Relaxed structures: HfPtSi2

Films of HfPtSi2 with (010) faces were cut to different thicknesses. Each has the bulk's composition, and bare surfaces. Indices refer to the conventional cell of the ordered crystal (Pmc21). The in-plane lattice was held at the bulk's, and all atoms relaxed.

HfPtSi2 (Pmc21), relaxed in PBEsol (VASP):
{"group": "Pmc2_1", "cell": {"a": 3.082, "b": 6.804, "c": 6.116}, "sites": [["Hf", "2b", 0.5, 0.4452, 0.4961], ["Pt", "2a", 0, 0.0707, 0.5081], ["Si", "2a", 0, 0.2675, 0.1703], ["Si", "2b", 0.5, 0.1753, 0.8255]]}

The (010) surface of HfPtSi2 (Pmc21), 6.8 Å film, relaxed in PBEsol (VASP):
8
Lattice="6.1162 0 0 0 3.0824 0 0 0 19.0582" pbc="T T F"
Hf 6.086 1.541 6.632
Si 4.165 0 7.635
Si 1.967 1.541 8.289
Pt 0.015 0 9.195
Pt 3.073 0 9.863
Si 5.025 1.541 10.77
Si 1.107 0 11.423
Hf 3.028 1.541 12.426

The (010) surface of HfPtSi2 (Pmc21), 13.6 Å film, relaxed in PBEsol (VASP):
16
Lattice="6.1162 0 0 0 3.0824 0 0 0 25.8621" pbc="T T F"
Hf 6.085 1.541 6.619
Si 4.143 0 7.63
Si 2.012 1.541 8.282
Pt 0.032 0 9.145
Pt 3.095 0 9.968
Si 5.022 1.541 10.728
Si 1.049 0 11.365
Hf 3.028 1.541 12.527
Hf 6.086 1.541 13.336
Si 4.107 0 14.497
Si 1.963 1.541 15.134
Pt 0.037 0 15.895
Pt 3.09 0 16.718
Si 5.07 1.541 17.58
Si 1.085 0 18.232
Hf 3.027 1.541 19.243

The (010) surface of HfPtSi2 (Pmc21), 20.4 Å film, relaxed in PBEsol (VASP):
24
Lattice="6.1162 0 0 0 3.0824 0 0 0 32.6661" pbc="T T F"
Hf 6.089 1.541 6.619
Si 4.145 0 7.628
Si 2.017 1.541 8.284
Pt 0.037 0 9.141
Pt 3.099 0 9.97
Si 5.027 1.541 10.727
Si 1.057 0 11.363
Hf 3.036 1.541 12.535
Hf 6.08 1.541 13.32
Si 4.088 0 14.511
Si 1.983 1.541 15.139
Pt 0.04 0 15.859
Pt 3.098 0 16.807
Si 5.041 1.541 17.527
Si 1.03 0 18.155
Hf 3.022 1.541 19.346
Hf 6.094 1.541 20.131
Si 4.115 0 21.303
Si 1.968 1.541 21.939
Pt 0.041 0 22.696
Pt 3.095 0 23.525
Si 5.075 1.541 24.382
Si 1.087 0 25.038
Hf 3.031 1.541 26.047
